Relaxed structures: BeZnGe2As4

In BeZnGe2As4, one As atom in 16 was replaced by Se, Sn or Te. All runs used one cell of 32 atoms, in which the atoms and the lattice relaxed.

BeZnGe2As4 (I-42m), relaxed in PBEsol:
{"group": "I-42m", "cell": {"a": 5.537, "c": 10.893}, "sites": [["As", "8i", 0.2361, 0.2361, 0.8856], ["Be", "2a", 0, 0, 0], ["Ge", "4d", 0, 0.5, 0.25], ["Zn", "2b", 0, 0, 0.5]]}

Se substituting for As in BeZnGe2As4 (I-42m), 1 in 16, relaxed in r2SCAN:
32
Lattice="5.5474 -5.5474 0.0015 -5.61 -5.61 0 -5.5801 -0.0298 -10.9315" pbc="T T T"
Be -5.62 -5.6 -10.927
Be -0.034 -5.576 -10.927
As -4.299 -6.921 -9.681
As -1.348 -4.262 -9.673
As -4.271 -1.339 -9.663
As -6.925 -4.295 -9.648
Ge -5.629 -8.392 -8.219
Ge -8.408 -5.629 -8.196
Ge -2.828 -5.591 -8.219
Ge -5.591 -2.812 -8.196
As -4.168 -9.694 -6.728
As -7.083 -7.09 -6.724
As -1.526 -7.052 -6.728
As -4.13 -4.136 -6.724
Be -2.831 -8.389 -5.472
Zn -5.624 -5.596 -5.485
Zn 0.001 -5.611 -5.533
Be -2.806 -2.803 -5.486
As -1.526 -9.694 -4.201
As -4.153 -7.067 -4.238
As 1.433 -7.043 -4.19
Se -1.491 -4.119 -4.132
Ge -0.053 -8.374 -2.736
Ge -2.889 -5.671 -2.706
Ge 2.764 -5.557 -2.736
Ge 0.062 -2.72 -2.706
As -1.354 -6.91 -1.251
As -4.287 -4.278 -1.251
As 1.3 -4.256 -1.251
As -1.332 -1.323 -1.251
Zn -2.796 -2.814 -0.001
Zn 2.768 -2.768 0

Se substituting for As in BeZnGe2As4 (I-42m), 1 in 16, relaxed in PBEsol:
32
Lattice="5.542 -5.542 0.0009 -5.5995 -5.5995 0 -5.5716 -0.0279 -10.8516" pbc="T T T"
Be -5.611 -5.588 -10.848
Zn -8.36 -2.839 -10.849
As -4.292 -6.907 -9.629
As -6.909 -4.29 -9.586
As -1.342 -4.258 -9.621
As -4.267 -1.332 -9.608
Ge -5.617 -8.377 -8.162
Ge -2.822 -5.582 -8.162
Ge -8.395 -5.62 -8.134
Ge -5.579 -2.804 -8.134
As -4.156 -9.674 -6.666
As -7.072 -7.082 -6.661
As -1.525 -7.043 -6.666
As -4.117 -4.127 -6.661
Zn -0.002 -5.598 -5.49
Be -2.822 -8.377 -5.435
Zn -5.616 -5.583 -5.449
Be -2.791 -2.809 -5.436
As -1.523 -9.676 -4.184
As -4.143 -7.056 -4.23
As 1.438 -7.038 -4.177
Se -1.487 -4.112 -4.111
Ge -0.047 -8.361 -2.719
Ge -2.883 -5.663 -2.683
Ge 2.761 -5.552 -2.719
Ge 0.064 -2.716 -2.683
As -1.344 -6.897 -1.227
As -4.281 -4.27 -1.226
As 1.298 -4.256 -1.227
As -1.33 -1.318 -1.226
Zn -2.836 -8.363 -0.002
Be 0 0 -0.002

Sn substituting for As in BeZnGe2As4 (I-42m), 1 in 16, relaxed in r2SCAN:
32
Lattice="5.5223 -5.5223 0.0087 -5.5667 -5.5667 0 -5.5528 -0.0139 -11.1358" pbc="T T T"
Be -0.05 -5.517 -11.064
Zn -2.775 -2.792 -11.085
As -6.888 -4.245 -9.936
As -4.264 -6.869 -9.812
As -1.339 -4.227 -9.776
As -4.246 -1.321 -9.837
Ge -8.317 -5.531 -8.414
Ge -5.603 -2.816 -8.414
Ge -5.581 -8.327 -8.324
Ge -2.806 -5.553 -8.324
As -4.088 -9.641 -6.869
As -7.038 -6.962 -6.891
As -1.492 -7.045 -6.869
As -4.171 -4.096 -6.891
Be -2.904 -2.662 -5.783
Zn 0.075 -5.641 -5.679
Be -2.813 -8.32 -5.519
Zn -5.55 -5.583 -5.517
Sn -1.503 -4.063 -4.373
As -1.496 -9.638 -4.26
As -4.107 -7.026 -4.2
As 1.455 -7.021 -4.211
Ge -0.049 -8.343 -2.751
Ge 2.776 -5.517 -2.751
Ge -2.817 -5.58 -2.718
Ge 0.013 -2.749 -2.718
As -1.34 -6.892 -1.255
As -4.282 -4.263 -1.251
As 1.326 -4.226 -1.255
As -1.304 -1.285 -1.251
Zn 2.717 -8.283 -0.024
Be -0.003 -5.564 -0.002

Sn substituting for As in BeZnGe2As4 (I-42m), 1 in 16, relaxed in PBEsol:
32
Lattice="5.5148 -5.5148 0.0089 -5.5573 -5.5573 0 -5.5447 -0.0127 -11.0627" pbc="T T T"
Be -0.047 -5.51 -10.989
Zn -2.773 -2.784 -11.012
As -6.876 -4.239 -9.896
As -4.259 -6.855 -9.757
As -4.242 -1.315 -9.78
As -1.335 -4.222 -9.726
Ge -8.301 -5.516 -8.361
Ge -5.599 -2.814 -8.361
Ge -5.573 -8.314 -8.266
Ge -2.801 -5.542 -8.266
As -4.077 -9.622 -6.806
As -1.493 -7.038 -6.806
As -7.027 -6.947 -6.832
As -4.168 -4.088 -6.832
Be -2.911 -2.646 -5.753
Zn 0.088 -5.646 -5.643
Be -2.809 -8.306 -5.482
Zn -5.537 -5.578 -5.475
Sn -1.505 -4.052 -4.375
As -1.494 -9.621 -4.25
As -4.094 -7.02 -4.182
As 1.461 -7.018 -4.184
Ge -0.051 -8.334 -2.73
Ge -2.807 -5.565 -2.703
Ge 2.777 -5.507 -2.73
Ge 0.008 -2.751 -2.703
As -1.335 -6.877 -1.233
As -4.276 -4.26 -1.228
As 1.32 -4.223 -1.233
As -1.297 -1.281 -1.228
Zn 2.709 -8.267 -0.028
Be 0.001 -5.558 -0.004

Te substituting for As in BeZnGe2As4 (I-42m), 1 in 16, relaxed in r2SCAN:
32
Lattice="5.6119 -5.6119 0.009 -5.6013 -5.6013 0 -5.6154 0.0141 -10.9974" pbc="T T T"
Zn -2.811 -8.391 -10.982
Be -5.604 -5.598 -10.986
Be -0.021 -5.581 -10.958
Zn -2.799 -2.802 -10.948
As -6.94 -4.262 -9.765
As -4.283 -6.919 -9.72
As -1.333 -4.268 -9.694
As -4.293 -1.309 -9.736
Ge -8.402 -5.577 -8.284
Ge -5.626 -2.8 -8.284
Ge -5.606 -8.391 -8.242
Ge -2.812 -5.596 -8.242
As -4.101 -9.71 -6.792
As -1.492 -7.102 -6.792
As -7.081 -7.037 -6.794
As -4.165 -4.121 -6.794
Zn 0.116 -5.717 -5.653
Be -2.895 -2.706 -5.615
Be -2.793 -8.41 -5.484
Zn -5.619 -5.584 -5.492
As -1.474 -9.729 -4.223
As -4.131 -7.071 -4.239
As 1.48 -7.081 -4.201
Te -1.466 -4.135 -4.222
Ge -0.003 -8.423 -2.744
Ge 2.821 -5.598 -2.744
Ge -2.894 -5.72 -2.613
Ge 0.118 -2.707 -2.613
As -1.295 -6.972 -1.232
As -4.31 -4.253 -1.24
As 1.371 -4.306 -1.232
As -1.349 -1.291 -1.24

Te substituting for As in BeZnGe2As4 (I-42m), 1 in 16, relaxed in PBEsol:
32
Lattice="5.5994 -5.5994 0.0079 -5.5944 -5.5944 0 -5.6047 0.0103 -10.9195" pbc="T T T"
Zn -2.809 -8.38 -10.906
Be -5.598 -5.591 -10.911
Be -0.021 -5.573 -10.883
Zn -2.797 -2.798 -10.872
As -4.282 -6.907 -9.668
As -6.927 -4.262 -9.709
As -4.288 -1.306 -9.68
As -1.33 -4.265 -9.641
Ge -5.6 -8.379 -8.186
Ge -8.39 -5.572 -8.225
Ge -2.81 -5.589 -8.186
Ge -5.617 -2.798 -8.225
As -4.096 -9.691 -6.731
As -1.498 -7.093 -6.731
As -7.073 -7.033 -6.732
As -4.156 -4.116 -6.732
Zn 0.11 -5.704 -5.614
Be -2.883 -2.712 -5.569
Zn -5.612 -5.577 -5.456
Be -2.793 -8.396 -5.446
As -1.479 -9.71 -4.209
As -4.126 -7.063 -4.229
As 1.478 -7.072 -4.184
Te -1.466 -4.129 -4.201
Ge -0.007 -8.408 -2.728
Ge 2.814 -5.587 -2.728
Ge -2.894 -5.714 -2.594
Ge 0.119 -2.7 -2.594
As -1.293 -6.959 -1.208
As 1.365 -4.302 -1.208
As -4.308 -4.249 -1.215
As -1.346 -1.286 -1.215
